Relaxed structures: Se

In pure Se, one Se atom in 27 was replaced by As or Bi. All runs used one cell of 27 atoms, in which the atoms and the lattice relaxed.

As substituting for Se in Se (P3221), 1 in 27, relaxed in PBEsol (VASP):
27
Lattice="0.019 6.9857 5.1599 -6.0592 3.4764 -5.1599 -5.9564 -3.4389 5.0528" pbc="T T T"
As -6.638 4.51 -3.452
Se -5.04 3.551 -1.774
Se -6.544 2.663 -0.059
Se -2.508 2.612 -0.015
Se -8.575 6.027 -0.029
Se -4.554 6.094 0.029
Se -10.729 2.456 0.176
Se -4.384 0.888 1.626
Se -8.445 0.91 1.658
Se -10.565 4.294 1.683
Se -2.485 4.336 1.708
Se -6.519 4.38 1.676
Se -8.554 7.822 1.651
Se -4.526 7.871 1.708
Se -2.711 0.111 3.133
Se -6.88 0.031 3.338
Se -8.986 3.523 3.386
Se -4.98 3.523 3.373
Se -0.981 3.493 3.431
Se -7.011 7.016 3.365
Se -2.973 7.006 3.388
Se -6.49 2.651 5.096
Se -4.488 6.12 5.083
Se -8.5 6.157 5.103
Se -0.528 6.156 5.19
Se -6.463 4.412 6.792
Se -4.963 3.576 8.528

Bi substituting for Se in Se (P3221), 1 in 27, relaxed in PBEsol (VASP):
27
Lattice="0.0475 7.0719 5.2011 -6.1482 3.4949 -5.2011 -6.0601 -3.4988 5.0833" pbc="T T T"
Bi -6.735 4.546 -3.48
Se -5.022 3.45 -1.632
Se -6.649 2.672 -0.013
Se -2.509 2.697 -0.02
Se -8.682 6.112 -0.018
Se -4.574 6.157 0.037
Se -10.804 2.56 0.129
Se -4.499 0.869 1.61
Se -8.635 0.864 1.669
Se -10.682 4.344 1.713
Se -6.596 4.389 1.711
Se -2.529 4.416 1.721
Se -8.609 7.923 1.654
Se -4.561 7.934 1.721
Se -2.892 0.083 3.195
Se -7.03 0.021 3.341
Se -9.133 3.525 3.418
Se -5.067 3.537 3.402
Se -7.119 7.097 3.399
Se -3.015 7.057 3.404
Se -1.051 3.539 3.461
Se -6.56 2.675 5.123
Se -0.447 6.091 5.074
Se -8.616 6.232 5.125
Se -4.516 6.191 5.106
Se -6.533 4.426 6.814
Se -5.019 3.613 8.537
